Relaxed structures: Pt8Cu3AgGa4

Hydrostatic pressure was applied to Pt8Cu3AgGa4. The atoms and the lattice relaxed at each pressure.

Pt8Cu3AgGa4 (Immm), at 2.5 GPa, relaxed in r2SCAN (VASP):
{"group": "Immm", "cell": {"a": 5.675, "b": 7.019, "c": 11.357}, "sites": [["Ag", "2a", 0, 0, 0], ["Cu", "2c", 0, 0, 0.5], ["Cu", "4j", 0, 0.5, 0.2597], ["Ga", "2b", 0, 0.5, 0.5], ["Ga", "2d", 0, 0.5, 0], ["Ga", "4i", 0, 0, 0.2439], ["Pt", "16o", 0.2473, 0.236, 0.373]]}

Pt8Cu3AgGa4 (Immm), at 2.5 GPa, relaxed in PBEsol (GPAW):
{"group": "Immm", "cell": {"a": 5.645, "b": 7.015, "c": 11.298}, "sites": [["Ag", "2a", 0, 0, 0], ["Cu", "2c", 0, 0, 0.5], ["Cu", "4j", 0, 0.5, 0.2592], ["Ga", "2b", 0, 0.5, 0.5], ["Ga", "2d", 0, 0.5, 0], ["Ga", "4i", 0, 0, 0.2433], ["Pt", "16o", 0.2472, 0.2366, 0.3731]]}

Pt8Cu3AgGa4 (Immm), at 5 GPa, relaxed in r2SCAN (VASP):
{"group": "Immm", "cell": {"a": 5.656, "b": 6.988, "c": 11.32}, "sites": [["Ag", "2a", 0, 0, 0], ["Cu", "2c", 0, 0, 0.5], ["Cu", "4j", 0, 0.5, 0.2598], ["Ga", "2b", 0, 0.5, 0.5], ["Ga", "2d", 0, 0.5, 0], ["Ga", "4i", 0, 0, 0.2436], ["Pt", "16o", 0.2473, 0.2359, 0.373]]}

Pt8Cu3AgGa4 (Immm), at 5 GPa, relaxed in PBEsol (GPAW):
{"group": "Immm", "cell": {"a": 5.626, "b": 6.987, "c": 11.262}, "sites": [["Ag", "2a", 0, 0, 0], ["Cu", "2c", 0, 0, 0.5], ["Cu", "4j", 0, 0.5, 0.2592], ["Ga", "2b", 0, 0.5, 0.5], ["Ga", "2d", 0, 0.5, 0], ["Ga", "4i", 0, 0, 0.2431], ["Pt", "16o", 0.2472, 0.2366, 0.3732]]}

Pt8Cu3AgGa4 (Immm), at 10 GPa, relaxed in r2SCAN (VASP):
{"group": "Immm", "cell": {"a": 5.621, "b": 6.933, "c": 11.251}, "sites": [["Ag", "2a", 0, 0, 0], ["Cu", "2c", 0, 0, 0.5], ["Cu", "4j", 0, 0.5, 0.26], ["Ga", "2b", 0, 0.5, 0.5], ["Ga", "2d", 0, 0.5, 0], ["Ga", "4i", 0, 0, 0.2431], ["Pt", "16o", 0.2472, 0.2358, 0.373]]}

Pt8Cu3AgGa4 (Immm), at 10 GPa, relaxed in PBEsol (GPAW):
{"group": "Immm", "cell": {"a": 5.592, "b": 6.934, "c": 11.194}, "sites": [["Ag", "2a", 0, 0, 0], ["Cu", "2c", 0, 0, 0.5], ["Cu", "4j", 0, 0.5, 0.2593], ["Ga", "2b", 0, 0.5, 0.5], ["Ga", "2d", 0, 0.5, 0], ["Ga", "4i", 0, 0, 0.2428], ["Pt", "16o", 0.2472, 0.2365, 0.3732]]}
